Trigonal In2PCl from first principles

The starting structure is that of InTe (Fm-3m), with Te replaced by equal parts of P and Cl in one ordered arrangement.

We optimised the atoms and lattice with plane-wave PBEsol in our DFT code, keeping the symmetry. For comparison we relaxed it with the machine-learned potential PET-OMat-S.

Computing times, on virtual CPUs of a shared Intel Xeon (Granite Rapids) server
Method | k-points | One run
PBEsol (our DFT code) | 11×11×11 | 84 s on 1 CPU
r2SCAN (GPAW) | 11×11×11 | not given
PET-OMat-S | n/a | under 1 s on 1 CPU
One run is the wall time to compute the 4-atom cell from scratch, at fixed geometry with those k-points, plus any analysis of its bands, orbitals and charges, which differs between methods.

A machine-learned potential finds that this structure, once disturbed, distorts and gains at least 95 meV per atom. The density of states is a broadened average over interpolated bands, and can be 20% or more from the value at the Fermi level itself. PBEsol: This metal's phonons change too much with the k-mesh or smearing to give. The formation energy's elemental references include orthorhombic P. The Fermi velocity is from interpolated bands, which at times puts it 10 to 20% too low.

Property | Method and value
Formation energy (eV/atom) | PBEsol gives −0.328, PET-OMat-S gives −0.385
Volume per atom (Å³) | PBEsol gives 24.05, PET-OMat-S gives 25.75
Density of states at E_F (states/eV per atom) | PBEsol gives 0.38
Mean Fermi velocity (10⁵ m/s) | PBEsol gives 5.7

It has no band gap in PBEsol.

At 0 K, PBEsol finds it unstable, with imaginary vibration at the zone centre (down to 69i cm⁻¹).

The crystal is trigonal (R-3m). Its primitive cell in JSON:
{"lattice_angstrom": [[2.0243, 3.5061, 0.0], [-2.0243, 3.5061, 0.0], [0.0, -2.3374, 6.7774]], "species": ["P", "Cl", "In", "In"], "fractional": [[0.0, 0.0, 0.0], [0.5, 0.5, 0.5], [0.2645, 0.2645, 0.7935], [0.7355, 0.7355, 0.2065]]}